Relaxed structures: TiCrCo2

One point defect at a time was put into TiCrCo2: Cr-on-Ti antisite; Co-on-Cr antisite; Ti-on-Co antisite. The perfect cell has 32 atoms. Its lattice was held, and the atoms relaxed.

TiCrCo2 (P4/mmm), spin-polarized, relaxed in r2SCAN (doubtful):
{"group": "P4/mmm", "cell": {"a": 4.087, "c": 2.971}, "sites": [["Co", "2e", 0, 0.5, 0.5], ["Cr", "1c", 0.5, 0.5, 0], ["Ti", "1a", 0, 0, 0]]}

TiCrCo2 (P4/mmm), spin-polarized, relaxed in PBEsol:
{"group": "P4/mmm", "cell": {"a": 4.018, "c": 2.956}, "sites": [["Co", "2e", 0, 0.5, 0.5], ["Cr", "1c", 0.5, 0.5, 0], ["Ti", "1a", 0, 0, 0]]}

A neutral Cr-on-Ti antisite in TiCrCo2 (P4/mmm), 32-atom cell, spin-polarized, relaxed in r2SCAN (doubtful):
{"group": "I4/mmm", "cell": {"a": 8.175, "c": 11.885}, "sites": [["Co", "16n", 0, 0.2489, 0.3757], ["Co", "16n", 0, 0.2495, 0.1233], ["Cr", "2a", 0, 0, 0], ["Cr", "8f", 0.25, 0.25, 0.25], ["Cr", "8h", 0.2477, 0.2477, 0], ["Ti", "2b", 0, 0, 0.5], ["Ti", "4c", 0, 0.5, 0], ["Ti", "4d", 0, 0.5, 0.25], ["Ti", "4e", 0, 0, 0.2456]]}

A neutral Cr-on-Ti antisite in TiCrCo2 (P4/mmm), 32-atom cell, spin-polarized, relaxed in PBEsol:
{"group": "I4/mmm", "cell": {"a": 8.037, "c": 11.824}, "sites": [["Co", "16n", 0, 0.2479, 0.1226], ["Co", "16n", 0, 0.2491, 0.3761], ["Cr", "2a", 0, 0, 0], ["Cr", "8f", 0.25, 0.25, 0.25], ["Cr", "8h", 0.2474, 0.2474, 0], ["Ti", "2b", 0, 0, 0.5], ["Ti", "4c", 0, 0.5, 0], ["Ti", "4d", 0, 0.5, 0.25], ["Ti", "4e", 0, 0, 0.247]]}

A neutral Co-on-Cr antisite in TiCrCo2 (P4/mmm), 32-atom cell, spin-polarized, relaxed in PBEsol:
{"group": "I4/mmm", "cell": {"a": 8.037, "c": 11.824}, "sites": [["Co", "2b", 0, 0, 0.5], ["Co", "16n", 0, 0.2492, 0.3732], ["Co", "16n", 0, 0.2505, 0.1239], ["Cr", "2a", 0, 0, 0], ["Cr", "4c", 0, 0.5, 0], ["Cr", "4d", 0, 0.5, 0.25], ["Cr", "4e", 0, 0, 0.2493], ["Ti", "8f", 0.25, 0.25, 0.25], ["Ti", "8h", 0.2453, 0.2453, 0.5]]}

A neutral Ti-on-Co antisite in TiCrCo2 (P4/mmm), 32-atom cell, spin-polarized, relaxed in r2SCAN (doubtful):
{"group": "Immm", "cell": {"a": 8.175, "b": 8.175, "c": 11.885}, "sites": [["Co", "2b", 0, 0.5, 0.5], ["Co", "2c", 0, 0, 0.5], ["Co", "2d", 0, 0.5, 0], ["Co", "4i", 0, 0, 0.2482], ["Co", "4j", 0, 0.5, 0.2489], ["Co", "8k", 0.25, 0.25, 0.25], ["Co", "8n", 0.25, 0.2483, 0], ["Cr", "8l", 0, 0.2479, 0.3749], ["Cr", "8l", 0, 0.2535, 0.1285], ["Ti", "2a", 0, 0, 0], ["Ti", "8m", 0.2398, 0.5, 0.3712], ["Ti", "8m", 0.2477, 0, 0.3761]]}

A neutral Ti-on-Co antisite in TiCrCo2 (P4/mmm), 32-atom cell, spin-polarized, relaxed in PBEsol (doubtful):
{"group": "Immm", "cell": {"a": 8.037, "b": 8.037, "c": 11.824}, "sites": [["Co", "2b", 0, 0.5, 0.5], ["Co", "2c", 0, 0, 0.5], ["Co", "2d", 0, 0.5, 0], ["Co", "4i", 0, 0, 0.2486], ["Co", "4j", 0, 0.5, 0.246], ["Co", "8k", 0.25, 0.25, 0.25], ["Co", "8n", 0.2464, 0.2481, 0.5], ["Cr", "8l", 0, 0.249, 0.1249], ["Cr", "8l", 0, 0.2491, 0.374], ["Ti", "2a", 0, 0, 0], ["Ti", "8m", 0.2402, 0.5, 0.3722], ["Ti", "8m", 0.2475, 0, 0.3758]]}
